Relaxed structures: ZrSi2

One point defect at a time was put into ZrSi2: Si vacancy (next to 4 Si and 4 Zr); Zr vacancy. The perfect cell has 54 atoms. Its lattice was held, and the atoms relaxed.

A neutral Si vacancy (next to 4 Si and 4 Zr) in ZrSi2 (Cmcm), 54-atom cell, relaxed in r2SCAN:
{"group": "Amm2", "cell": {"a": 10.999, "b": 11.065, "c": 14.864}, "sites": [["Si", "2a", 0, 0, 0.7853], ["Si", "2b", 0.5, 0, 0.5831], ["Si", "2b", 0.5, 0, 0.8858], ["Si", "4c", 0.1654, 0, 0.8905], ["Si", "4c", 0.1672, 0, 0.5843], ["Si", "4c", 0.3313, 0, 0.0814], ["Si", "4c", 0.3323, 0, 0.7839], ["Si", "4d", 0, 0.1633, 0.2776], ["Si", "4d", 0, 0.1686, 0.584], ["Si", "4e", 0.5, 0.1662, 0.3847], ["Si", "4e", 0.5, 0.1675, 0.0829], ["Si", "8f", 0.1658, 0.1655, 0.3829], ["Si", "8f", 0.1666, 0.168, 0.0833], ["Si", "8f", 0.3306, 0.1685, 0.5833], ["Si", "8f", 0.3337, 0.1666, 0.2808], ["Zr", "2a", 0, 0, 0.44], ["Zr", "2b", 0.5, 0, 0.2265], ["Zr", "4c", 0.1712, 0, 0.2267], ["Zr", "4c", 0.3332, 0, 0.4388], ["Zr", "4d", 0, 0.1718, 0.9395], ["Zr", "4e", 0.5, 0.1659, 0.728], ["Zr", "8f", 0.1668, 0.1654, 0.7291], ["Zr", "8f", 0.3341, 0.1681, 0.9384]]}

A neutral Si vacancy (next to 4 Si and 4 Zr) in ZrSi2 (Cmcm), 54-atom cell, relaxed in PBEsol:
{"group": "Amm2", "cell": {"a": 10.97, "b": 11.023, "c": 14.566}, "sites": [["Si", "2a", 0, 0, 0.7829], ["Si", "2b", 0.5, 0, 0.583], ["Si", "2b", 0.5, 0, 0.8882], ["Si", "4c", 0.1655, 0, 0.8929], ["Si", "4c", 0.1669, 0, 0.5841], ["Si", "4c", 0.3314, 0, 0.0816], ["Si", "4c", 0.3324, 0, 0.7816], ["Si", "4d", 0, 0.1638, 0.2754], ["Si", "4d", 0, 0.1683, 0.5839], ["Si", "4e", 0.5, 0.1661, 0.3869], ["Si", "4e", 0.5, 0.1673, 0.083], ["Si", "8f", 0.1653, 0.1664, 0.0833], ["Si", "8f", 0.1659, 0.1656, 0.3853], ["Si", "8f", 0.3305, 0.1685, 0.5834], ["Si", "8f", 0.3336, 0.1667, 0.2784], ["Zr", "2a", 0, 0, 0.4388], ["Zr", "2b", 0.5, 0, 0.2277], ["Zr", "4c", 0.1703, 0, 0.228], ["Zr", "4c", 0.3332, 0, 0.4377], ["Zr", "4d", 0, 0.171, 0.9383], ["Zr", "4e", 0.5, 0.166, 0.729], ["Zr", "8f", 0.1668, 0.1654, 0.7301], ["Zr", "8f", 0.3341, 0.168, 0.9374]]}

A neutral Zr vacancy in ZrSi2 (Cmcm), 54-atom cell, relaxed in r2SCAN:
{"group": "Amm2", "cell": {"a": 10.999, "b": 11.065, "c": 14.864}, "sites": [["Si", "2a", 0, 0, 0.1121], ["Si", "2a", 0, 0, 0.4162], ["Si", "2b", 0.5, 0, 0.2182], ["Si", "2b", 0.5, 0, 0.9178], ["Si", "4c", 0.1625, 0, 0.9111], ["Si", "4c", 0.1667, 0, 0.2154], ["Si", "4c", 0.332, 0, 0.4165], ["Si", "4c", 0.3337, 0, 0.1128], ["Si", "4d", 0, 0.1632, 0.9106], ["Si", "4d", 0, 0.1641, 0.6205], ["Si", "4e", 0.5, 0.1669, 0.4168], ["Si", "4e", 0.5, 0.1677, 0.7167], ["Si", "8f", 0.1599, 0.1546, 0.7258], ["Si", "8f", 0.1656, 0.1663, 0.4168], ["Si", "8f", 0.3294, 0.168, 0.6187], ["Si", "8f", 0.3335, 0.1667, 0.9164], ["Zr", "2b", 0.5, 0, 0.5617], ["Zr", "4c", 0.1678, 0, 0.5615], ["Zr", "4c", 0.3358, 0, 0.7722], ["Zr", "4d", 0, 0.1663, 0.2709], ["Zr", "4e", 0.5, 0.168, 0.0611], ["Zr", "8f", 0.1647, 0.1659, 0.0587], ["Zr", "8f", 0.3322, 0.1669, 0.2712]]}

A neutral Zr vacancy in ZrSi2 (Cmcm), 54-atom cell, relaxed in PBEsol:
{"group": "Amm2", "cell": {"a": 10.97, "b": 11.023, "c": 14.566}, "sites": [["Si", "2a", 0, 0, 0.1097], ["Si", "2a", 0, 0, 0.4163], ["Si", "2b", 0.5, 0, 0.2208], ["Si", "2b", 0.5, 0, 0.918], ["Si", "4c", 0.1622, 0, 0.9103], ["Si", "4c", 0.1669, 0, 0.2176], ["Si", "4c", 0.332, 0, 0.4165], ["Si", "4c", 0.3337, 0, 0.1102], ["Si", "4d", 0, 0.1634, 0.91], ["Si", "4d", 0, 0.1641, 0.618], ["Si", "4e", 0.5, 0.1667, 0.4163], ["Si", "4e", 0.5, 0.168, 0.7192], ["Si", "8f", 0.1585, 0.1537, 0.7294], ["Si", "8f", 0.1655, 0.1661, 0.4166], ["Si", "8f", 0.3292, 0.1675, 0.6167], ["Si", "8f", 0.3337, 0.1668, 0.9164], ["Zr", "2b", 0.5, 0, 0.5627], ["Zr", "4c", 0.1675, 0, 0.5625], ["Zr", "4c", 0.3363, 0, 0.7712], ["Zr", "4d", 0, 0.1661, 0.2695], ["Zr", "4e", 0.5, 0.1681, 0.0622], ["Zr", "8f", 0.1647, 0.1661, 0.0596], ["Zr", "8f", 0.3318, 0.1671, 0.2698]]}
